Relaxed structures: MgZn3S2Se2

One point defect at a time was put into MgZn3S2Se2: S vacancy (site 2 of 4); Se-on-S antisite (site 2 of 4); Zn interstitial. The perfect cell has 64 atoms. Its lattice was held, and the atoms relaxed.

MgZn3S2Se2 (P3m1), relaxed in r2SCAN+D3(BJ)-ATM:
{"group": "P3m1", "cell": {"a": 3.936, "c": 25.827}, "sites": [["Mg", "1b", "1/3", "2/3", 0.6182], ["Mg", "1c", "2/3", "1/3", 0.3736], ["S", "1a", 0, 0, 0.4055], ["S", "1b", "1/3", "2/3", 0.5236], ["S", "1c", "2/3", "1/3", 0.0334], ["S", "1c", "2/3", "1/3", 0.279], ["Se", "1a", 0, 0, 0.9117], ["Se", "1b", "1/3", "2/3", 0.1564], ["Se", "1b", "1/3", "2/3", 0.7845], ["Se", "1c", "2/3", "1/3", 0.6572], ["Zn", "1a", 0, 0, 0.0063], ["Zn", "1a", 0, 0, 0.4956], ["Zn", "1b", "1/3", "2/3", 0.2511], ["Zn", "1b", "1/3", "2/3", 0.8788], ["Zn", "1c", "2/3", "1/3", 0.1233], ["Zn", "1c", "2/3", "1/3", 0.7515]]}

MgZn3S2Se2 (P3m1), relaxed in HSE06:
{"group": "P3m1", "cell": {"a": 3.972, "c": 26.039}, "sites": [["Mg", "1a", 0, 0, 0.626], ["Mg", "1c", "2/3", "1/3", 0.382], ["S", "1a", 0, 0, 0.7203], ["S", "1a", 0, 0, 0.9664], ["S", "1b", "1/3", "2/3", 0.5946], ["S", "1c", "2/3", "1/3", 0.4763], ["Se", "1a", 0, 0, 0.3436], ["Se", "1b", "1/3", "2/3", 0.0886], ["Se", "1c", "2/3", "1/3", 0.2161], ["Se", "1c", "2/3", "1/3", 0.8432], ["Zn", "1a", 0, 0, 0.2491], ["Zn", "1a", 0, 0, 0.8763], ["Zn", "1b", "1/3", "2/3", 0.5044], ["Zn", "1b", "1/3", "2/3", 0.9937], ["Zn", "1c", "2/3", "1/3", 0.1215], ["Zn", "1c", "2/3", "1/3", 0.7483]]}

A neutral S vacancy (site 2 of 4) in MgZn3S2Se2 (P3m1), 64-atom cell, relaxed in r2SCAN:
63
Lattice="3.9519 -6.8448 0 -7.9037 0 0 0 0 -25.9253" pbc="T T T"
Se -1.846 -3.434 -23.834
Se -7.826 -0.103 -23.834
Se -3.873 -0.043 -23.666
Se -5.831 -3.476 -23.649
Zn -3.793 -4.653 -22.933
Zn -1.871 -1.199 -22.857
Zn 0.048 -4.607 -22.847
Zn -5.864 -1.156 -22.847
Se -3.86 -4.614 -20.46
Se 0.063 -4.588 -20.397
Se -5.873 -1.179 -20.397
Se -1.908 -1.178 -20.409
Zn 2.053 -5.731 -19.563
Zn -3.888 -2.331 -19.563
Zn -1.906 -5.742 -19.524
Zn 0.056 -2.312 -19.514
Se -1.944 -5.72 -17.078
Se 2.011 -5.717 -17.104
Se -3.921 -2.302 -17.104
Se 0.028 -2.295 -17.068
Mg -3.926 -4.576 -16.059
Mg 0.035 -4.581 -16.055
Mg -5.893 -1.159 -16.055
Mg -1.957 -1.15 -16.059
S -3.97 -4.55 -13.596
S -0.017 -4.552 -13.59
S -5.944 -1.128 -13.59
S -1.994 -1.128 -13.592
Zn -0.02 -6.831 -12.838
Zn 3.932 -6.828 -12.84
Zn -1.999 -3.41 -12.84
Zn 1.956 -3.409 -12.843
S -0.043 -6.818 -10.5
S 3.909 -6.808 -10.498
S -2.027 -3.4 -10.498
S 1.933 -3.395 -10.505
Mg -0.048 -2.251 -9.673
Mg -2.015 -5.679 -9.63
Mg 1.924 -5.672 -9.643
Mg -4.004 -2.25 -9.643
S -2.04 -5.664 -7.158
S 1.875 -5.641 -7.177
S -4.054 -2.222 -7.177
S -0.095 -2.224 -7.214
Zn -4.032 -4.515 -6.471
Zn -2.06 -1.09 -6.459
Zn -0.09 -4.468 -6.399
Zn -6.053 -1.107 -6.399
Se -4.011 -4.526 -4.03
Se -2.062 -1.089 -4.007
Se -0.1 -4.36 -3.917
Se -6.152 -1.153 -3.917
Zn 1.86 -5.625 -3.266
Zn -4.076 -2.217 -3.266
Zn -1.998 -5.689 -3.204
Zn -0.237 -2.142 -2.582
S 1.985 -5.779 -0.916
S -2.004 -5.685 -0.878
S -3.88 -2.248 -0.916
Zn -1.712 -3.216 -0.44
Zn -0.045 -0.328 -0.44
Zn -0.065 -6.805 -0.182
Zn -5.345 -3.756 -0.041

A neutral S vacancy (site 2 of 4) in MgZn3S2Se2 (P3m1), 64-atom cell, relaxed in PBEsol:
63
Lattice="3.9296 -6.8063 0 -7.8592 0 0 0 0 -25.8246" pbc="T T T"
Se -1.833 -3.415 -23.761
Se -7.781 -0.104 -23.761
Se -5.8 -3.455 -23.56
Se -3.847 -0.046 -23.582
Zn -3.769 -4.628 -22.866
Zn 0.045 -4.582 -22.768
Zn -1.855 -1.195 -22.78
Zn -5.831 -1.147 -22.768
Se -3.834 -4.59 -20.404
Se 0.063 -4.562 -20.333
Se -5.839 -1.173 -20.333
Se -1.895 -1.172 -20.347
Zn -1.894 -5.711 -19.464
Zn 2.045 -5.699 -19.508
Zn -3.865 -2.321 -19.508
Zn 0.058 -2.3 -19.452
Se 2.001 -5.685 -17.065
Se -3.898 -2.29 -17.065
Se -1.931 -5.689 -17.033
Se 0.029 -2.283 -17.022
Mg -3.903 -4.55 -15.993
Mg 0.038 -4.557 -15.988
Mg -5.857 -1.154 -15.988
Mg -1.946 -1.143 -15.993
S -3.949 -4.524 -13.531
S -0.019 -4.525 -13.525
S -5.912 -1.121 -13.525
S -1.984 -1.121 -13.526
Zn -0.021 -6.792 -12.785
Zn 3.909 -6.788 -12.787
Zn -1.989 -3.39 -12.787
Zn 1.945 -3.389 -12.791
S -0.042 -6.779 -10.46
S 3.888 -6.768 -10.459
S -2.017 -3.383 -10.459
S 1.924 -3.377 -10.466
Mg -2.002 -5.648 -9.574
Mg 1.914 -5.64 -9.588
Mg -3.981 -2.237 -9.588
Mg -0.048 -2.239 -9.624
S -0.099 -2.209 -7.167
S -2.031 -5.632 -7.103
S 1.86 -5.607 -7.123
S -4.036 -2.207 -7.123
Zn -4.012 -4.488 -6.433
Zn -0.092 -4.439 -6.359
Zn -6.024 -1.1 -6.359
Zn -2.052 -1.082 -6.422
Se -3.987 -4.502 -4.004
Se -2.047 -1.084 -3.98
Se -0.102 -4.321 -3.888
Se -6.131 -1.151 -3.888
Zn -1.984 -5.658 -3.183
Zn 1.846 -5.591 -3.246
Zn -4.057 -2.203 -3.246
Zn -0.24 -2.128 -2.554
S 1.976 -5.753 -0.914
S -1.992 -5.654 -0.869
S -3.851 -2.235 -0.914
Zn -1.7 -3.204 -0.451
Zn -0.038 -0.325 -0.451
Zn -0.059 -6.77 -0.187
Zn -5.322 -3.731 -0.047

A neutral S vacancy (site 2 of 4) in MgZn3S2Se2 (P3m1), 64-atom cell, relaxed in r2SCAN+D3(BJ)-ATM:
63
Lattice="3.9356 -6.8166 0 -7.8711 0 0 0 0 -25.8272" pbc="T T T"
Se -1.839 -3.418 -23.751
Se -7.796 -0.104 -23.751
Se -5.811 -3.459 -23.565
Se -3.858 -0.043 -23.577
Zn -3.779 -4.633 -22.856
Zn 0.045 -4.587 -22.761
Zn -5.842 -1.15 -22.761
Zn -1.864 -1.194 -22.77
Se -3.844 -4.595 -20.391
Se 0.061 -4.567 -20.322
Se -5.851 -1.174 -20.322
Se -1.901 -1.172 -20.334
Zn -1.899 -5.718 -19.451
Zn 2.045 -5.706 -19.491
Zn -3.873 -2.323 -19.491
Zn 0.055 -2.301 -19.438
Se -1.937 -5.696 -17.014
Se 2.002 -5.693 -17.042
Se -3.906 -2.292 -17.042
Se 0.027 -2.285 -17.003
Mg -3.911 -4.556 -15.996
Mg 0.034 -4.562 -15.992
Mg -5.869 -1.153 -15.992
Mg -1.95 -1.144 -15.996
S -3.954 -4.531 -13.543
S -0.018 -4.533 -13.538
S -5.92 -1.123 -13.538
S -1.987 -1.123 -13.539
Zn -0.02 -6.802 -12.789
Zn 3.915 -6.799 -12.791
Zn -1.991 -3.396 -12.791
Zn 1.948 -3.395 -12.795
S -0.043 -6.79 -10.459
S 3.894 -6.779 -10.456
S -2.019 -3.387 -10.456
S 1.926 -3.382 -10.465
Mg -2.006 -5.656 -9.589
Mg 1.917 -5.649 -9.603
Mg -3.987 -2.24 -9.603
Mg -0.047 -2.242 -9.635
S -0.094 -2.215 -7.187
S -2.03 -5.642 -7.127
S 1.867 -5.618 -7.147
S -4.038 -2.212 -7.147
Zn -4.014 -4.497 -6.447
Zn -0.088 -4.449 -6.372
Zn -6.028 -1.104 -6.372
Zn -2.05 -1.086 -6.434
Se -3.994 -4.508 -4.014
Se -2.046 -1.089 -3.991
Se -0.098 -4.339 -3.899
Se -6.128 -1.15 -3.899
Zn 1.853 -5.605 -3.253
Zn -4.057 -2.207 -3.253
Zn -1.99 -5.665 -3.187
Zn -0.229 -2.138 -2.565
S 1.977 -5.76 -0.912
S -2.002 -5.658 -0.869
S -3.86 -2.236 -0.912
Zn -1.69 -3.192 -0.441
Zn -0.046 -0.345 -0.441
Zn -0.069 -6.775 -0.184
Zn -5.327 -3.739 -0.048

A neutral S vacancy (site 2 of 4) in MgZn3S2Se2 (P3m1), 64-atom cell, relaxed in HSE06:
63
Lattice="3.9724 -6.8804 0 -7.9448 0 0 0 0 -26.0388" pbc="T T T"
Se -1.861 -3.453 -23.92
Se -7.869 -0.098 -23.92
Se -3.895 -0.042 -23.765
Se -5.86 -3.495 -23.745
Zn -3.817 -4.674 -23.008
Zn 0.049 -4.631 -22.936
Zn -5.894 -1.163 -22.936
Zn -1.885 -1.203 -22.945
Se -3.884 -4.636 -20.524
Se 0.062 -4.612 -20.471
Se -5.904 -1.184 -20.471
Se -1.92 -1.182 -20.481
Zn -1.917 -5.771 -19.59
Zn 2.06 -5.761 -19.625
Zn -3.91 -2.34 -19.625
Zn 0.055 -2.323 -19.583
Se 2.019 -5.746 -17.152
Se -3.943 -2.312 -17.152
Se -1.955 -5.749 -17.129
Se 0.027 -2.306 -17.122
Mg -3.947 -4.599 -16.119
Mg 0.032 -4.603 -16.115
Mg -5.927 -1.163 -16.115
Mg -1.967 -1.155 -16.119
S -3.99 -4.574 -13.656
S -0.017 -4.575 -13.652
S -5.975 -1.134 -13.652
S -2.004 -1.134 -13.653
Zn -0.02 -6.866 -12.896
Zn 3.952 -6.864 -12.897
Zn -2.009 -3.427 -12.897
Zn 1.967 -3.426 -12.9
S -0.043 -6.853 -10.544
S 3.93 -6.845 -10.541
S -2.036 -3.417 -10.541
S 1.943 -3.413 -10.549
Mg -2.026 -5.708 -9.687
Mg 1.935 -5.701 -9.699
Mg -4.024 -2.262 -9.699
Mg -0.048 -2.263 -9.725
S -0.091 -2.239 -7.266
S -2.049 -5.695 -7.217
S 1.89 -5.674 -7.234
S -4.07 -2.237 -7.234
Zn -4.049 -4.54 -6.521
Zn -0.086 -4.497 -6.452
Zn -6.077 -1.113 -6.452
Zn -2.067 -1.098 -6.509
Se -4.03 -4.551 -4.065
Se -0.096 -4.395 -3.958
Se -6.171 -1.156 -3.958
Se -2.071 -1.095 -4.043
Zn 1.876 -5.657 -3.292
Zn -4.092 -2.232 -3.292
Zn -2.008 -5.718 -3.228
Zn -0.227 -2.16 -2.655
S 1.994 -5.805 -0.924
S -2.014 -5.715 -0.886
S -3.905 -2.261 -0.924
Zn -1.737 -3.241 -0.422
Zn -0.046 -0.312 -0.422
Zn -0.065 -6.841 -0.183
Zn -5.389 -3.767 -0.042

A neutral Se-on-S antisite (site 2 of 4) in MgZn3S2Se2 (P3m1), 64-atom cell, relaxed in r2SCAN:
{"group": "P3m1", "cell": {"a": 7.904, "c": 25.925}, "sites": [["Mg", "1a", 0, 0, 0.3739], ["Mg", "1b", "1/3", "2/3", 0.6182], ["Mg", "3d", 0.0002, 0.5001, 0.3742], ["Mg", "3d", 0.3331, 0.1665, 0.6181], ["S", "1a", 0, 0, 0.2793], ["S", "1b", "1/3", "2/3", 0.5236], ["S", "1c", "2/3", "1/3", 0.4058], ["S", "3d", 0.0005, 0.5002, 0.2796], ["S", "3d", 0.1666, 0.3331, 0.4058], ["S", "3d", 0.3333, 0.1666, 0.5236], ["S", "3d", 0.5002, 0.0003, 0.0335], ["Se", "1a", 0, 0, 0.0335], ["Se", "1a", 0, 0, 0.6571], ["Se", "1b", "1/3", "2/3", 0.1567], ["Se", "1b", "1/3", "2/3", 0.7829], ["Se", "1c", "2/3", "1/3", 0.9114], ["Se", "3d", 0.1676, 0.3352, 0.9105], ["Se", "3d", 0.3335, 0.1668, 0.7841], ["Se", "3d", 0.3357, 0.1678, 0.1574], ["Se", "3d", 0.5001, 0.0003, 0.6568], ["Zn", "1a", 0, 0, 0.1271], ["Zn", "1a", 0, 0, 0.7513], ["Zn", "1b", "1/3", "2/3", 0.2515], ["Zn", "1b", "1/3", "2/3", 0.8768], ["Zn", "1c", "2/3", "1/3", 0.0059], ["Zn", "1c", "2/3", "1/3", 0.4957], ["Zn", "3d", 0.0005, 0.5002, 0.1235], ["Zn", "3d", 0.1666, 0.3333, 0.4957], ["Zn", "3d", 0.1715, 0.3429, 0.005], ["Zn", "3d", 0.3334, 0.1667, 0.8785], ["Zn", "3d", 0.3343, 0.1672, 0.2519], ["Zn", "3d", 0.5004, 0.0008, 0.7509]]}

A neutral Se-on-S antisite (site 2 of 4) in MgZn3S2Se2 (P3m1), 64-atom cell, relaxed in PBEsol:
{"group": "P3m1", "cell": {"a": 7.859, "c": 25.825}, "sites": [["Mg", "1a", 0, 0, 0.3733], ["Mg", "1b", "1/3", "2/3", 0.618], ["Mg", "3d", 0.0002, 0.5001, 0.3737], ["Mg", "3d", 0.333, 0.1665, 0.6179], ["S", "1a", 0, 0, 0.2784], ["S", "1b", "1/3", "2/3", 0.5231], ["S", "1c", "2/3", "1/3", 0.4059], ["S", "3d", 0.0005, 0.5003, 0.2789], ["S", "3d", 0.1665, 0.3331, 0.4059], ["S", "3d", 0.3333, 0.1666, 0.5231], ["S", "3d", 0.5002, 0.0005, 0.0334], ["Se", "1a", 0, 0, 0.0335], ["Se", "1a", 0, 0, 0.6579], ["Se", "1b", "1/3", "2/3", 0.1565], ["Se", "1b", "1/3", "2/3", 0.7834], ["Se", "1c", "2/3", "1/3", 0.9117], ["Se", "3d", 0.1676, 0.3352, 0.9109], ["Se", "3d", 0.3335, 0.1668, 0.7846], ["Se", "3d", 0.3358, 0.1679, 0.1572], ["Se", "3d", 0.5001, 0.0003, 0.6576], ["Zn", "1a", 0, 0, 0.1269], ["Zn", "1a", 0, 0, 0.7519], ["Zn", "1b", "1/3", "2/3", 0.2512], ["Zn", "1b", "1/3", "2/3", 0.8771], ["Zn", "1c", "2/3", "1/3", 0.0061], ["Zn", "1c", "2/3", "1/3", 0.4957], ["Zn", "3d", 0.0005, 0.5003, 0.1233], ["Zn", "3d", 0.1666, 0.3333, 0.4957], ["Zn", "3d", 0.1716, 0.3433, 0.0052], ["Zn", "3d", 0.3334, 0.1667, 0.8788], ["Zn", "3d", 0.3344, 0.1672, 0.2516], ["Zn", "3d", 0.5005, 0.0009, 0.7515]]}

A neutral Se-on-S antisite (site 2 of 4) in MgZn3S2Se2 (P3m1), 64-atom cell, relaxed in r2SCAN+D3(BJ)-ATM:
{"group": "P3m1", "cell": {"a": 7.871, "c": 25.827}, "sites": [["Mg", "1a", 0, 0, 0.3738], ["Mg", "1b", "1/3", "2/3", 0.6181], ["Mg", "3d", 0.0002, 0.5001, 0.3741], ["Mg", "3d", 0.333, 0.1665, 0.618], ["S", "1a", 0, 0, 0.2793], ["S", "1b", "1/3", "2/3", 0.5236], ["S", "1c", "2/3", "1/3", 0.4057], ["S", "3d", 0.0005, 0.5003, 0.2796], ["S", "3d", 0.1666, 0.3331, 0.4058], ["S", "3d", 0.3333, 0.1666, 0.5236], ["S", "3d", 0.5002, 0.0004, 0.0335], ["Se", "1a", 0, 0, 0.0335], ["Se", "1a", 0, 0, 0.6571], ["Se", "1b", "1/3", "2/3", 0.1568], ["Se", "1b", "1/3", "2/3", 0.7829], ["Se", "1c", "2/3", "1/3", 0.9115], ["Se", "3d", 0.1676, 0.3352, 0.9106], ["Se", "3d", 0.3335, 0.1668, 0.7841], ["Se", "3d", 0.3357, 0.1679, 0.1575], ["Se", "3d", 0.5001, 0.0003, 0.6567], ["Zn", "1a", 0, 0, 0.1271], ["Zn", "1a", 0, 0, 0.7513], ["Zn", "1b", "1/3", "2/3", 0.2516], ["Zn", "1b", "1/3", "2/3", 0.8768], ["Zn", "1c", "2/3", "1/3", 0.006], ["Zn", "1c", "2/3", "1/3", 0.4958], ["Zn", "3d", 0.0005, 0.5002, 0.1235], ["Zn", "3d", 0.1667, 0.3333, 0.4958], ["Zn", "3d", 0.1715, 0.343, 0.0051], ["Zn", "3d", 0.3335, 0.1667, 0.8785], ["Zn", "3d", 0.3343, 0.1672, 0.252], ["Zn", "3d", 0.5004, 0.0009, 0.7509]]}

A neutral Se-on-S antisite (site 2 of 4) in MgZn3S2Se2 (P3m1), 64-atom cell, relaxed in HSE06:
{"group": "P3m1", "cell": {"a": 7.945, "c": 26.039}, "sites": [["Mg", "1a", 0, 0, 0.3742], ["Mg", "1b", "1/3", "2/3", 0.6179], ["Mg", "3d", 0.0002, 0.5001, 0.3745], ["Mg", "3d", 0.3331, 0.1665, 0.6178], ["S", "1a", 0, 0, 0.28], ["S", "1b", "1/3", "2/3", 0.5237], ["S", "1c", "2/3", "1/3", 0.4056], ["S", "3d", 0.0005, 0.5002, 0.2804], ["S", "3d", 0.1666, 0.3331, 0.4056], ["S", "3d", 0.3333, 0.1666, 0.5237], ["S", "3d", 0.5002, 0.0003, 0.0337], ["Se", "1a", 0, 0, 0.0337], ["Se", "1a", 0, 0, 0.6563], ["Se", "1b", "1/3", "2/3", 0.1572], ["Se", "1b", "1/3", "2/3", 0.7825], ["Se", "1c", "2/3", "1/3", 0.9112], ["Se", "3d", 0.1676, 0.3351, 0.9104], ["Se", "3d", 0.3335, 0.1667, 0.7836], ["Se", "3d", 0.3357, 0.1678, 0.1579], ["Se", "3d", 0.5001, 0.0002, 0.656], ["Zn", "1a", 0, 0, 0.1275], ["Zn", "1a", 0, 0, 0.7507], ["Zn", "1b", "1/3", "2/3", 0.2521], ["Zn", "1b", "1/3", "2/3", 0.8765], ["Zn", "1c", "2/3", "1/3", 0.0058], ["Zn", "1c", "2/3", "1/3", 0.4957], ["Zn", "3d", 0.0005, 0.5002, 0.1239], ["Zn", "3d", 0.1666, 0.3333, 0.4957], ["Zn", "3d", 0.1713, 0.3427, 0.005], ["Zn", "3d", 0.3334, 0.1667, 0.8782], ["Zn", "3d", 0.3343, 0.1672, 0.2525], ["Zn", "3d", 0.5004, 0.0008, 0.7504]]}

A neutral Zn interstitial in MgZn3S2Se2 (P3m1), 64-atom cell, spin-polarized, relaxed in r2SCAN:
{"group": "P3m1", "cell": {"a": 7.904, "c": 25.925}, "sites": [["Mg", "1a", 0, 0, 0.6186], ["Mg", "1c", "2/3", "1/3", 0.3739], ["Mg", "3d", 0.1654, 0.3307, 0.3773], ["Mg", "3d", 0.5001, 0.0002, 0.6191], ["S", "1a", 0, 0, 0.5245], ["S", "1b", "1/3", "2/3", 0.4074], ["S", "1c", "2/3", "1/3", 0.0251], ["S", "1c", "2/3", "1/3", 0.2787], ["S", "3d", 0.0004, 0.5002, 0.5251], ["S", "3d", 0.1619, 0.3239, 0.2835], ["S", "3d", 0.166, 0.3321, 0.0323], ["S", "3d", 0.3365, 0.1682, 0.4079], ["Se", "1a", 0, 0, 0.1586], ["Se", "1a", 0, 0, 0.7826], ["Se", "1b", "1/3", "2/3", 0.9112], ["Se", "1c", "2/3", "1/3", 0.6577], ["Se", "3d", 0.0005, 0.5003, 0.7839], ["Se", "3d", 0.1666, 0.3332, 0.6572], ["Se", "3d", 0.3313, 0.1657, 0.9093], ["Se", "3d", 0.5065, 0.0129, 0.1531], ["Zn", "1a", 0, 0, 0.2555], ["Zn", "1a", 0, 0, 0.8761], ["Zn", "1b", "1/3", "2/3", 0.0057], ["Zn", "1b", "1/3", "2/3", 0.2032], ["Zn", "1b", "1/3", "2/3", 0.4971], ["Zn", "1c", "2/3", "1/3", 0.1128], ["Zn", "1c", "2/3", "1/3", 0.7516], ["Zn", "3d", 0.0008, 0.5004, 0.8779], ["Zn", "3d", 0.0046, 0.5023, 0.2531], ["Zn", "3d", 0.1642, 0.3284, 0.1223], ["Zn", "3d", 0.167, 0.3341, 0.751], ["Zn", "3d", 0.329, 0.1645, 0.0034], ["Zn", "3d", 0.3347, 0.1674, 0.4975]]}

A neutral Zn interstitial in MgZn3S2Se2 (P3m1), 64-atom cell, spin-polarized, relaxed in PBEsol:
{"group": "P3m1", "cell": {"a": 7.859, "c": 25.825}, "sites": [["Mg", "1a", 0, 0, 0.6183], ["Mg", "1c", "2/3", "1/3", 0.3744], ["Mg", "3d", 0.1657, 0.3314, 0.3761], ["Mg", "3d", 0.5001, 0.0003, 0.6185], ["S", "1a", 0, 0, 0.5238], ["S", "1b", "1/3", "2/3", 0.4069], ["S", "1c", "2/3", "1/3", 0.0254], ["S", "1c", "2/3", "1/3", 0.2789], ["S", "3d", 0.0003, 0.5002, 0.5241], ["S", "3d", 0.1634, 0.3268, 0.2814], ["S", "3d", 0.1663, 0.3326, 0.0329], ["S", "3d", 0.3353, 0.1676, 0.4075], ["Se", "1a", 0, 0, 0.1584], ["Se", "1a", 0, 0, 0.7831], ["Se", "1b", "1/3", "2/3", 0.9118], ["Se", "1c", "2/3", "1/3", 0.6583], ["Se", "3d", 0.0004, 0.5002, 0.7845], ["Se", "3d", 0.1667, 0.3334, 0.6579], ["Se", "3d", 0.3312, 0.1656, 0.91], ["Se", "3d", 0.5063, 0.0127, 0.1543], ["Zn", "1a", 0, 0, 0.2545], ["Zn", "1a", 0, 0, 0.8765], ["Zn", "1b", "1/3", "2/3", 0.006], ["Zn", "1b", "1/3", "2/3", 0.2024], ["Zn", "1b", "1/3", "2/3", 0.4968], ["Zn", "1c", "2/3", "1/3", 0.1129], ["Zn", "1c", "2/3", "1/3", 0.7521], ["Zn", "3d", 0.0001, 0.5001, 0.2531], ["Zn", "3d", 0.0007, 0.5004, 0.8784], ["Zn", "3d", 0.1645, 0.3291, 0.1224], ["Zn", "3d", 0.1671, 0.3343, 0.7515], ["Zn", "3d", 0.3284, 0.1642, 0.004], ["Zn", "3d", 0.3341, 0.167, 0.4972]]}

A neutral Zn interstitial in MgZn3S2Se2 (P3m1), 64-atom cell, spin-polarized, relaxed in r2SCAN+D3(BJ)-ATM:
{"group": "P3m1", "cell": {"a": 7.871, "c": 25.827}, "sites": [["Mg", "1a", 0, 0, 0.6185], ["Mg", "1c", "2/3", "1/3", 0.3737], ["Mg", "3d", 0.1654, 0.3308, 0.3773], ["Mg", "3d", 0.5001, 0.0003, 0.619], ["S", "1a", 0, 0, 0.5244], ["S", "1b", "1/3", "2/3", 0.4073], ["S", "1c", "2/3", "1/3", 0.0248], ["S", "1c", "2/3", "1/3", 0.2787], ["S", "3d", 0.0004, 0.5002, 0.525], ["S", "3d", 0.162, 0.3241, 0.2834], ["S", "3d", 0.166, 0.3321, 0.0324], ["S", "3d", 0.3366, 0.1683, 0.4078], ["Se", "1a", 0, 0, 0.1588], ["Se", "1a", 0, 0, 0.7826], ["Se", "1b", "1/3", "2/3", 0.9114], ["Se", "1c", "2/3", "1/3", 0.6577], ["Se", "3d", 0.0005, 0.5003, 0.784], ["Se", "3d", 0.1666, 0.3332, 0.6572], ["Se", "3d", 0.3312, 0.1656, 0.9094], ["Se", "3d", 0.5068, 0.0136, 0.1532], ["Zn", "1a", 0, 0, 0.2555], ["Zn", "1a", 0, 0, 0.876], ["Zn", "1b", "1/3", "2/3", 0.0059], ["Zn", "1b", "1/3", "2/3", 0.203], ["Zn", "1b", "1/3", "2/3", 0.4971], ["Zn", "1c", "2/3", "1/3", 0.1124], ["Zn", "1c", "2/3", "1/3", 0.7517], ["Zn", "3d", 0.0009, 0.5004, 0.878], ["Zn", "3d", 0.0044, 0.5022, 0.2531], ["Zn", "3d", 0.1643, 0.3286, 0.1224], ["Zn", "3d", 0.1671, 0.3342, 0.751], ["Zn", "3d", 0.3286, 0.1643, 0.0035], ["Zn", "3d", 0.3347, 0.1674, 0.4974]]}
